Relaxed structures: TaS2

In TaS2, every Ta atom was replaced by V, Mn or Nb. Each began in the structure of TaS2, and the atoms and the lattice relaxed within its symmetry.

TaS2 (R-3m), relaxed in rev-vdW-DF2 (VASP):
{"group": "R-3m", "cell": {"a": 3.349, "c": 18.166}, "sites": [["S", "6c", 0, 0, 0.2483], ["Ta", "3a", 0, 0, 0]]}

VS2 (R-3m), relaxed in rev-vdW-DF2 (VASP):
{"group": "R-3m", "cell": {"a": 3.157, "c": 17.865}, "sites": [["S", "6c", 0, 0, 0.251], ["V", "3a", 0, 0, 0]]}

MnS2 (R-3m), spin-polarized, relaxed in rev-vdW-DF2 (VASP):
{"group": "R-3m", "cell": {"a": 3.271, "c": 17.229}, "sites": [["Mn", "3a", 0, 0, 0], ["S", "6c", 0, 0, 0.2551]]}

NbS2 (R-3m), relaxed in rev-vdW-DF2 (VASP):
{"group": "R-3m", "cell": {"a": 3.346, "c": 18.166}, "sites": [["Nb", "3a", 0, 0, 0], ["S", "6c", 0, 0, 0.2479]]}

NbS2 (R-3m), relaxed in LDA (Quantum ESPRESSO):
{"group": "R-3m", "cell": {"a": 3.292, "c": 17.764}, "sites": [["Nb", "3a", 0, 0, 0], ["S", "6c", 0, 0, 0.2464]]}

NbS2 (R-3m), relaxed in optB88-vdW (SIESTA):
{"group": "R-3m", "cell": {"a": 3.384, "c": 18.219}, "sites": [["Nb", "3a", 0, 0, 0], ["S", "6c", 0, 0, 0.2483]]}

MnS2 (R-3m), held on the lattice of TaS2, spin-polarized, relaxed in rev-vdW-DF2 (VASP):
{"group": "R-3m", "cell": {"a": 3.349, "c": 18.164}, "sites": [["Mn", "3a", 0, 0, 0], ["S", "6c", 0, 0, 0.2608]]}
